BaAgCu2 (R-3m)

This crystal was modelled from BaAgZn2 (R-3m) by replacing Zn by Cu.

r2SCAN: meta-GGA DFT (our DFT code), gave the structure
HSE06: hybrid DFT (our DFT code), relaxed for itself
PBEsol: plane-wave DFT (GPAW), relaxed for itself
LDA+SOC: plane-wave DFT (our DFT code), relaxed for itself

Computing times, on virtual CPUs of a shared AMD EPYC server
Method | k-points | One run
r2SCAN (our DFT code) | 10×10×10 | 63 s on 1 CPU
r2SCAN (VASP) | 10×10×10 | not given
PBEsol (GPAW) | 10×10×10 | not given
LDA+SOC (our DFT code) | 10×10×10 | 72 s on 1 CPU
r2SCAN+SOC (our DFT code) | 10×10×10 | 2 min on 1 CPU
MS-PBEl (VASP) | 10×10×10 | not given
HSE06 (our DFT code) | 8×8×8 | 44 s on 6 CPUs
HISS (our DFT code) | 8×8×8 | 48 s on 6 CPUs
One run is the wall time to compute the 4-atom cell from scratch, at fixed geometry with those k-points, plus any analysis of its bands, orbitals and charges, which differs between methods.

The Fermi velocity is from interpolated bands, which at times puts it 10 to 20% too low. HSE06 tends to make a metal's bands too wide and its moments too large, so a GGA is often nearer to measurement. The density of states is a broadened average over interpolated bands, and can be 20% or more from the value at the Fermi level itself.

data_BaAgCu2
_symmetry_space_group_name_H-M 'R-3m'
_symmetry_Int_Tables_number 166
_cell_length_a 4.458
_cell_length_b 4.458
_cell_length_c 16.353
_cell_angle_alpha 90
_cell_angle_beta 90
_cell_angle_gamma 120
loop_
_atom_site_label
_atom_site_fract_x
_atom_site_fract_y
_atom_site_fract_z
Cu1 0 0 0.1885
Ag1 0 0 0.5
Ba1 0 0 0

Property | r2SCAN | HSE06 | PBEsol | LDA+SOC
Formation energy (eV/atom) | −0.047 | −0.074 | −0.031 | −0.030
Volume per atom (Å³) | 23.46 | 24.39 | 22.83 | 21.64
Bulk modulus (GPa) | n/a | 43 | n/a | n/a
Density of states at E_F (states/eV per atom) | 0.41 | 0.33 | 0.45 | 0.46
Shear modulus (GPa) | n/a | 16 | n/a | n/a
Debye temperature from elasticity (K) | n/a | 181 | n/a | n/a
Highest phonon at Γ (cm⁻¹) | n/a | 171 | n/a | n/a
Mean Fermi velocity (10⁵ m/s) | 5.6 | 6.6 | 5.2 | 5.0

It has no band gap in r2SCAN. It has none in HSE06 or HISS either.

At 0 K, HSE06 finds no imaginary vibration at the zone centre.